SrPb3TiVO8 (Amm2)

SrPb3TiVO8 was derived from Sr2VO4 (I4/mmm) by replacing 75% of the Sr by Ba in an ordered pattern, then replacing Ba by Pb, then replacing 50% of the V by Ti in an ordered pattern.

Structure relaxed by r2SCAN in the program VASP. Also run on that structure: the hybrid HSE06 (VASP).

Computing times, on virtual CPUs of a shared Intel Xeon server
Method | k-points | One run
r2SCAN (VASP) | 6×6×6 | not given
r2SCAN (GPAW) | 6×6×6 | 17 min on 8 CPUs
r2SCAN-L (VASP) | 6×6×6 | not given
HSE06 (VASP) | 4×3×4 | not given
One run is the wall time to compute the 14-atom cell from scratch, at fixed geometry with those k-points, plus any analysis of its bands, orbitals and charges, which differs between methods.

A machine-learned potential finds that this structure, once disturbed, distorts and gains at least 10 meV per atom. Spin-orbit coupling is left out of the properties listed below, though the crystal holds Pb. The spins were started parallel, and another order may lie lower.

{"space_group": "Amm2 (No. 38)", "abc_angstrom": [5.523, 5.544, 12.708], "angles": [90, 90, 90], "sites": [["O", "8f", 0.2509, 0.2473, 0.0019], ["O", "2a", 0, 0, 0.1575], ["O", "2b", 0.5, 0, 0.6494], ["O", "2b", 0.5, 0, 0.3539], ["O", "2a", 0, 0, 0.8419], ["Ti", "2a", 0, 0, 0.9985], ["V", "2b", 0.5, 0, 0.5011], ["Pb", "2a", 0, 0, 0.349], ["Pb", "2b", 0.5, 0, 0.8567], ["Pb", "2b", 0.5, 0, 0.1417], ["Sr", "2a", 0, 0, 0.6429]]}

Property | Method and value
Band gap (eV) | r2SCAN gives 0.35, HSE06 gives 2.28
Formation energy (eV/atom) | r2SCAN gives −2.292
Spin moment per atom (μB) | r2SCAN gives 0.07, HSE06 gives 0.07
Volume per atom (Å³) | r2SCAN gives 13.90

In r2SCAN the valence edge is mainly V d; the conduction edge is mainly V d. PBEsol+DMFT in the program w2dynamics has no result, as its self-consistent loop didn't settle.

At 0 K, the machine-learned potential PET-OMat-S finds it unstable, with imaginary vibration at the zone centre (down to 89i cm⁻¹).